Relaxed structures: NiSi2

Shear strain was applied to NiSi2 between [110] and [001]. The strain is the decrease of the right angle between them, in hundredths of a radian. Only the atoms relaxed in the strained cells.

NiSi2 (Fm-3m), relaxed in mBEEF (VASP):
{"group": "Fm-3m", "cell": {"a": 5.361}, "sites": [["Ni", "4a", 0, 0, 0], ["Si", "8c", 0.25, 0.25, 0.25]]}

NiSi2 (Fm-3m), +2.25% shear strain between [110] and [001], relaxed in r2SCAN (our DFT code):
{"group": "C2/m", "cell": {"a": 6.524, "b": 3.807, "c": 3.807, "beta": 124.4}, "sites": [["Ni", "2a", 0, 0, 0], ["Si", "4i", 0.25, 0.5, 0.2536]]}

NiSi2 (Fm-3m), +2.25% shear strain between [110] and [001], relaxed in PBEsol (our DFT code):
{"group": "C2/m", "cell": {"a": 6.529, "b": 3.81, "c": 3.81, "beta": 124.4}, "sites": [["Ni", "2a", 0, 0, 0], ["Si", "4i", 0.25, 0.5, 0.2539]]}

NiSi2 (Fm-3m), +2.25% shear strain between [110] and [001], relaxed in optB88-vdW (VASP):
{"group": "C2/m", "cell": {"a": 6.623, "b": 3.865, "c": 3.865, "beta": 124.4}, "sites": [["Ni", "2a", 0, 0, 0], ["Si", "4i", 0.2499, 0, 0.7456]]}

NiSi2 (Fm-3m), +2.25% shear strain between [110] and [001], relaxed in mBEEF (VASP):
{"group": "C2/m", "cell": {"a": 6.496, "b": 3.791, "c": 3.791, "beta": 124.4}, "sites": [["Ni", "2a", 0, 0, 0], ["Si", "4i", 0.2499, 0, 0.7445]]}

NiSi2 (Fm-3m), +2.25% shear strain between [110] and [001], relaxed in HSE06 (our DFT code):
{"group": "C2/m", "cell": {"a": 6.525, "b": 3.808, "c": 3.808, "beta": 124.4}, "sites": [["Ni", "2a", 0, 0, 0], ["Si", "4i", 0.25, 0, 0.7462]]}

NiSi2 (Fm-3m), +2.25% shear strain between [110] and [001], relaxed in HISS (our DFT code):
{"group": "C2/m", "cell": {"a": 6.48, "b": 3.782, "c": 3.782, "beta": 124.4}, "sites": [["Ni", "2a", 0, 0, 0], ["Si", "4i", 0.25, 0, 0.746]]}

NiSi2 (Fm-3m), +2.25% shear strain between [110] and [001], relaxed in LDA (CP2K):
{"group": "C2/m", "cell": {"a": 6.467, "b": 3.774, "c": 3.774, "beta": 124.4}, "sites": [["Ni", "2a", 0, 0, 0], ["Si", "4i", 0.25, 0.5, 0.2538]]}

NiSi2 (Fm-3m), +4.5% shear strain between [110] and [001], relaxed in r2SCAN (our DFT code):
{"group": "C2/m", "cell": {"a": 6.454, "b": 3.807, "c": 3.808, "beta": 123.54}, "sites": [["Ni", "2a", 0, 0, 0], ["Si", "4i", 0.25, 0, 0.7425]]}

NiSi2 (Fm-3m), +4.5% shear strain between [110] and [001], relaxed in PBEsol (our DFT code):
{"group": "C2/m", "cell": {"a": 6.459, "b": 3.81, "c": 3.811, "beta": 123.54}, "sites": [["Ni", "2a", 0, 0, 0], ["Si", "4i", 0.2499, 0.5, 0.2577]]}

NiSi2 (Fm-3m), +4.5% shear strain between [110] and [001], relaxed in optB88-vdW (VASP):
{"group": "C2/m", "cell": {"a": 6.552, "b": 3.865, "c": 3.866, "beta": 123.54}, "sites": [["Ni", "2a", 0, 0, 0], ["Si", "4i", 0.2499, 0.5, 0.2583]]}

NiSi2 (Fm-3m), +4.5% shear strain between [110] and [001], relaxed in mBEEF (VASP):
{"group": "C2/m", "cell": {"a": 6.427, "b": 3.791, "c": 3.792, "beta": 123.54}, "sites": [["Ni", "2a", 0, 0, 0], ["Si", "4i", 0.2497, 0, 0.7391]]}

NiSi2 (Fm-3m), +4.5% shear strain between [110] and [001], relaxed in HSE06 (our DFT code):
{"group": "C2/m", "cell": {"a": 6.456, "b": 3.808, "c": 3.809, "beta": 123.54}, "sites": [["Ni", "2a", 0, 0, 0], ["Si", "4i", 0.25, 0.5, 0.2573]]}

NiSi2 (Fm-3m), +4.5% shear strain between [110] and [001], relaxed in HISS (our DFT code):
{"group": "C2/m", "cell": {"a": 6.411, "b": 3.782, "c": 3.783, "beta": 123.54}, "sites": [["Ni", "2a", 0, 0, 0], ["Si", "4i", 0.2499, 0.5, 0.2575]]}

NiSi2 (Fm-3m), +4.5% shear strain between [110] and [001], relaxed in LDA (CP2K):
{"group": "C2/m", "cell": {"a": 6.398, "b": 3.774, "c": 3.775, "beta": 123.54}, "sites": [["Ni", "2a", 0, 0, 0], ["Si", "4i", 0.2499, 0.5, 0.2576]]}

NiSi2 (Fm-3m), +6.75% shear strain between [110] and [001], relaxed in r2SCAN (our DFT code):
{"group": "C2/m", "cell": {"a": 6.384, "b": 3.807, "c": 3.809, "beta": 122.67}, "sites": [["Ni", "2a", 0, 0, 0], ["Si", "4i", 0.2499, 0, 0.738]]}

NiSi2 (Fm-3m), +6.75% shear strain between [110] and [001], relaxed in PBEsol (our DFT code):
{"group": "C2/m", "cell": {"a": 6.389, "b": 3.81, "c": 3.812, "beta": 122.67}, "sites": [["Ni", "2a", 0, 0, 0], ["Si", "4i", 0.2498, 0.5, 0.2617]]}

NiSi2 (Fm-3m), +6.75% shear strain between [110] and [001], relaxed in optB88-vdW (VASP):
{"group": "C2/m", "cell": {"a": 6.481, "b": 3.865, "c": 3.867, "beta": 122.67}, "sites": [["Ni", "2a", 0, 0, 0], ["Si", "4i", 0.25, 0, 0.7374]]}

NiSi2 (Fm-3m), +6.75% shear strain between [110] and [001], relaxed in mBEEF (VASP):
{"group": "C2/m", "cell": {"a": 6.358, "b": 3.791, "c": 3.793, "beta": 122.67}, "sites": [["Ni", "2a", 0, 0, 0], ["Si", "4i", 0.2495, 0, 0.7338]]}

NiSi2 (Fm-3m), +6.75% shear strain between [110] and [001], relaxed in HSE06 (our DFT code):
{"group": "C2/m", "cell": {"a": 6.386, "b": 3.808, "c": 3.81, "beta": 122.67}, "sites": [["Ni", "2a", 0, 0, 0], ["Si", "4i", 0.2498, 0.5, 0.2608]]}

NiSi2 (Fm-3m), +6.75% shear strain between [110] and [001], relaxed in HISS (our DFT code):
{"group": "C2/m", "cell": {"a": 6.342, "b": 3.782, "c": 3.784, "beta": 122.67}, "sites": [["Ni", "2a", 0, 0, 0], ["Si", "4i", 0.2498, 0.5, 0.261]]}

NiSi2 (Fm-3m), +6.75% shear strain between [110] and [001], relaxed in LDA (CP2K):
{"group": "C2/m", "cell": {"a": 6.329, "b": 3.774, "c": 3.776, "beta": 122.67}, "sites": [["Ni", "2a", 0, 0, 0], ["Si", "4i", 0.2499, 0.5, 0.2617]]}
